Crystal record: Mn2CoCd (F-43m)

This crystal was modelled from Mn2CoAl (F-43m) by replacing Al by Cd.

How was it computed?
The geometry is from PBEsol (VASP, 500 eV cutoff) under symmetry constraints. Values from the machine-learned potential SevenNet-0 and r2SCAN (GPAW) follow a separate relaxation.

Computing times, on virtual CPUs of a shared Intel Xeon server
Method | k-points | One run
PBEsol (VASP) | 11×11×11 | not given
r2SCAN (GPAW) | 11×11×11 | 3.3 min on 8 CPUs
MVS (VASP) | 11×11×11 | not given
HSE06 (VASP) | 6×6×6 | not given
HSE12 (VASP) | 6×6×6 | not given
RPA@PBEsol (VASP) | n/a | not given
SevenNet-0 | n/a | under 1 s on 1 CPU
PBEsol+DMFT (w2dynamics) | 18×18×18 | not given
One run is the wall time to compute the 4-atom cell from scratch, at fixed geometry with those k-points, plus any analysis of its bands, orbitals and charges, which differs between methods. The RPA's time for a cell covers about twenty starts of its program, on the primitive cell and several k-meshes, which count as one run. DMFT's k-points and times are for primitive cells, which can have fewer atoms, and one run covers its bands and all the iterations of its loop.

A machine-learned potential finds that this structure, once disturbed, distorts and gains at least 35 meV per atom. The formation energy's elemental references include antiferromagnetic fcc Mn. The density of states is a broadened average over interpolated bands, and can be 20% or more from the value at the Fermi level itself. Bulk Mn2CoCd was computed with parallel spins. At its relaxed geometry under PBEsol, the lower of two antiparallel starts ends about 145 meV per magnetic atom lower, so the moment, gap and stability given are not the ground state's.

Where are the atoms?
data_Mn2CoCd
_symmetry_space_group_name_H-M 'F-43m'
_symmetry_Int_Tables_number 216
_cell_length_a 6.004
_cell_length_b 6.004
_cell_length_c 6.004
_cell_angle_alpha 90
_cell_angle_beta 90
_cell_angle_gamma 90
loop_
_atom_site_label
_atom_site_fract_x
_atom_site_fract_y
_atom_site_fract_z
Cd1 0.25 0.25 0.75
Mn1 0 0 0
Mn2 0.25 0.25 0.25
Co1 0 0 0.5

What does the calculation predict?
Formation energy (eV/atom): PBEsol gives 0.431, SevenNet-0 gives 0.339
Spin moment per atom (μB): PBEsol gives 1.78, r2SCAN gives 2.26
Volume per atom (Å³): PBEsol gives 13.52, SevenNet-0 gives 14.86
Density of states at E_F (states/eV per atom): PBEsol gives 1.01, r2SCAN gives 1.08

It has no band gap in PBEsol, and the states at the Fermi level are mainly Mn d and Co d. In GPAW, PBEsol gives a density of states at E_F of 0.85 states/eV per atom. Dynamical mean-field theory (PBEsol+DMFT in w2dynamics; U = 7.3 eV and J = 0.88 eV on Co d; U = 6 eV and J = 0.76 eV on Mn d) describes the paramagnet at 600 K. Such results depend on U and J. The paramagnet is a bad metal, in which d electrons of Mn scatter too strongly to form quasiparticles, so it has no mass enhancement. It has unscreened d moments of up to 3.4 μB.

What is known of its stability?
At 0 K, SevenNet-0 finds almost no stiffness against one strain. In PBEsol it is unstable against its elements. The RPA's numerical error is about 5 meV per atom in a crystal with a clear gap and 15 in one without (40 in a magnetic metal), or at times three times that, so it doesn't resolve smaller differences. Its formation energies count from magnetic elements whose own energies can be 0.1 to 0.2 eV per atom off. In RPA@PBEsol (VASP), at the PBEsol geometry and so with some strain energy, this crystal's formation energy from the elements is 0.272 eV/atom.